Relaxed structures: RuGe

In RuGe, one Ru atom in 16 was replaced by Li, Co or Cu. All runs used one cell of 32 atoms, in which the atoms and the lattice relaxed.

Li substituting for Ru in RuGe (P213), 1 in 16, relaxed in r2SCAN (VASP):
{"group": "R3", "cell": {"a": 13.68, "c": 8.438}, "sites": [["Ge", "3a", 0, 0, 0.6547], ["Ge", "9b", 0.052, 0.1919, 0.4505], ["Ge", "9b", 0.0537, 0.6991, 0.4448], ["Ge", "9b", 0.139, 0.026, 0.1087], ["Ge", "9b", 0.141, 0.4461, 0.4472], ["Ge", "9b", 0.1665, 0.8308, 0.999], ["Li", "3a", 0, 0, 0.3442], ["Ru", "9b", 0.0007, 0.5023, 0.374], ["Ru", "9b", 0.0017, 0.3749, 0.8769], ["Ru", "9b", 0.0019, 0.8758, 0.8759], ["Ru", "9b", 0.0418, 0.8347, 0.2087], ["Ru", "9b", 0.1754, 0.7106, 0.2146]]}

Li substituting for Ru in RuGe (P213), 1 in 16, relaxed in PBEsol (Quantum ESPRESSO):
{"group": "R3", "cell": {"a": 13.601, "c": 8.385}, "sites": [["Ge", "3a", 0, 0, 0.6543], ["Ge", "9b", 0.0518, 0.1923, 0.4501], ["Ge", "9b", 0.0534, 0.6993, 0.4452], ["Ge", "9b", 0.1387, 0.0252, 0.109], ["Ge", "9b", 0.1415, 0.4462, 0.4476], ["Ge", "9b", 0.1663, 0.8308, 0.9979], ["Li", "3a", 0, 0, 0.3442], ["Ru", "9b", 0.0007, 0.5023, 0.3719], ["Ru", "9b", 0.0031, 0.3758, 0.8776], ["Ru", "9b", 0.0033, 0.8764, 0.8765], ["Ru", "9b", 0.0407, 0.833, 0.2096], ["Ru", "9b", 0.1762, 0.7113, 0.2152]]}

Co substituting for Ru in RuGe (P213), 1 in 16, spin-polarized, relaxed in r2SCAN (VASP):
{"group": "R3", "cell": {"a": 13.691, "c": 8.414}, "sites": [["Co", "3a", 0, 0, 0.3691], ["Ge", "3a", 0, 0, 0.6577], ["Ge", "9b", 0.0513, 0.1907, 0.4458], ["Ge", "9b", 0.0545, 0.6976, 0.445], ["Ge", "9b", 0.1374, 0.0257, 0.1113], ["Ge", "9b", 0.141, 0.4456, 0.4463], ["Ge", "9b", 0.1658, 0.8318, 0.9978], ["Ru", "9b", 0.0001, 0.5009, 0.3733], ["Ru", "9b", 0.0012, 0.3754, 0.8756], ["Ru", "9b", 0.002, 0.8763, 0.8756], ["Ru", "9b", 0.0409, 0.8334, 0.2088], ["Ru", "9b", 0.1716, 0.7092, 0.2116]]}

Co substituting for Ru in RuGe (P213), 1 in 16, spin-polarized, relaxed in PBEsol (Quantum ESPRESSO):
{"group": "R3", "cell": {"a": 13.609, "c": 8.353}, "sites": [["Co", "3a", 0, 0, 0.3694], ["Ge", "3a", 0, 0, 0.6571], ["Ge", "9b", 0, 0.5012, 0.6633], ["Ge", "9b", 0.0506, 0.1903, 0.4451], ["Ge", "9b", 0.0543, 0.6973, 0.4456], ["Ge", "9b", 0.137, 0.0249, 0.1122], ["Ge", "9b", 0.1414, 0.4453, 0.4466], ["Ru", "9b", 0.0002, 0.5006, 0.3708], ["Ru", "9b", 0.0026, 0.3765, 0.8759], ["Ru", "9b", 0.0034, 0.877, 0.8762], ["Ru", "9b", 0.0395, 0.8314, 0.2104], ["Ru", "9b", 0.1721, 0.7097, 0.212]]}

Cu substituting for Ru in RuGe (P213), 1 in 16, relaxed in r2SCAN (VASP):
{"group": "R3", "cell": {"a": 13.689, "c": 8.44}, "sites": [["Cu", "3a", 0, 0, 0.3498], ["Ge", "3a", 0, 0, 0.6578], ["Ge", "9b", 0.0526, 0.1927, 0.4484], ["Ge", "9b", 0.054, 0.6982, 0.4455], ["Ge", "9b", 0.1389, 0.0253, 0.1077], ["Ge", "9b", 0.1409, 0.4457, 0.4466], ["Ge", "9b", 0.1652, 0.83, 0.9992], ["Ru", "9b", 0.0007, 0.5017, 0.3742], ["Ru", "9b", 0.0014, 0.3756, 0.876], ["Ru", "9b", 0.002, 0.876, 0.8763], ["Ru", "9b", 0.0405, 0.8337, 0.2086], ["Ru", "9b", 0.1736, 0.7095, 0.215]]}

Cu substituting for Ru in RuGe (P213), 1 in 16, relaxed in PBEsol (Quantum ESPRESSO):
{"group": "R3", "cell": {"a": 13.607, "c": 8.386}, "sites": [["Cu", "3a", 0, 0, 0.3489], ["Ge", "3a", 0, 0, 0.6571], ["Ge", "9b", 0.0524, 0.1931, 0.4482], ["Ge", "9b", 0.0536, 0.6984, 0.446], ["Ge", "9b", 0.1388, 0.0245, 0.1078], ["Ge", "9b", 0.1415, 0.4458, 0.447], ["Ge", "9b", 0.1652, 0.8303, 0.9982], ["Ru", "9b", 0.0009, 0.5018, 0.3719], ["Ru", "9b", 0.003, 0.3765, 0.8769], ["Ru", "9b", 0.0034, 0.8766, 0.8769], ["Ru", "9b", 0.0395, 0.8322, 0.2097], ["Ru", "9b", 0.1747, 0.7103, 0.2154]]}
